Relaxed structures: ZnIn2S4

A second layer was laid on a sheet of ZnIn2S4, in different stackings. The atoms and the in-plane lattice relaxed, and the threefold axis kept the layers from sliding.

A sheet of ZnIn2S4, relaxed in PBE+D3(BJ) (VASP):
7
Lattice="3.882 0 0 -1.941 3.3619 0 0 0 22.3972" pbc="T T F"
S 0 0 6.405
In 1.941 1.121 7.56
S 1.941 1.121 9.967
In 0 2.241 11.568
S 0 0 12.786
Zn 0 0 15.55
S 0 2.241 15.872

A sheet of ZnIn2S4, two layers, parallel, S over S, relaxed in PBE+D3(BJ) (VASP):
14
Lattice="3.874 0 0 -1.937 3.355 0 0 0 35.6409" pbc="T T F"
S 1.937 1.118 6.601
In 0 2.237 7.748
S 0 2.237 10.173
In 0 0 11.749
S 1.937 1.118 12.988
Zn 1.937 1.118 15.639
S 0 0 16.078
S 0 0 19.607
In 1.937 1.118 20.742
S 1.937 1.118 23.166
In 0 2.237 24.734
S 0 0 25.976
Zn 0 0 28.632
S 0 2.237 29.079

A sheet of ZnIn2S4, two layers, parallel, S over a deeper S, relaxed in PBE+D3(BJ) (VASP):
14
Lattice="3.8783 0 0 -1.9391 3.3587 0 0 0 34.9409" pbc="T T F"
S 1.939 1.12 6.64
In 0 2.239 7.779
S 0 2.239 10.212
In 0 0 11.776
S 1.939 1.12 13.02
Zn 1.939 1.12 15.632
S 0 0 16.107
S 0 2.239 18.912
In 0 0 20.014
S 0 0 22.447
In 1.939 1.12 23.999
S 0 2.239 25.249
Zn 0 2.239 27.872
S 1.939 1.12 28.357

A sheet of ZnIn2S4, two layers, turned 180°, S over Zn, relaxed in PBE+D3(BJ) (VASP):
14
Lattice="3.8788 0 0 -1.9394 3.3591 0 0 0 34.9409" pbc="T T F"
S 1.939 1.12 6.588
In 0 2.239 7.728
S 0 2.239 10.158
In 0 0 11.725
S 1.939 1.12 12.968
Zn 1.939 1.12 15.591
S 0 0 16.055
S 1.939 1.12 18.959
In 0 0 20.061
S 0 0 22.492
In 0 2.239 24.05
S 1.939 1.12 25.297
Zn 1.939 1.12 27.936
S 0 2.239 28.405

A sheet of ZnIn2S4, two layers, turned 180°, S over a deeper S, relaxed in PBE+D3(BJ) (VASP):
14
Lattice="3.8757 0 0 -1.9378 3.3564 0 0 0 34.9409" pbc="T T F"
S 1.938 1.119 6.641
In 0 2.238 7.782
S 0 2.238 10.216
In 0 0 11.779
S 1.938 1.119 13.026
Zn 1.938 1.119 15.633
S 0 0 16.118
S 0 2.238 18.897
In 1.938 1.119 20.009
S 1.938 1.119 22.442
In 0 0 23.995
S 0 2.238 25.247
Zn 0 2.238 27.87
S 0 0 28.358
